Relaxed structures: SrRuO3

In SrRuO3, every Ru atom was replaced by Ti, Nb, Sn or Hf. Each began in the structure of SrRuO3, and the atoms and the lattice relaxed within its symmetry.

SrHfO3 (Pm-3m), held on the lattice of SrRuO3, relaxed in PBEsol (Quantum ESPRESSO):
{"group": "Pm-3m", "cell": {"a": 3.908}, "sites": [["Hf", "1a", 0, 0, 0], ["O", "3d", 0, 0, 0.5], ["Sr", "1b", 0.5, 0.5, 0.5]]}
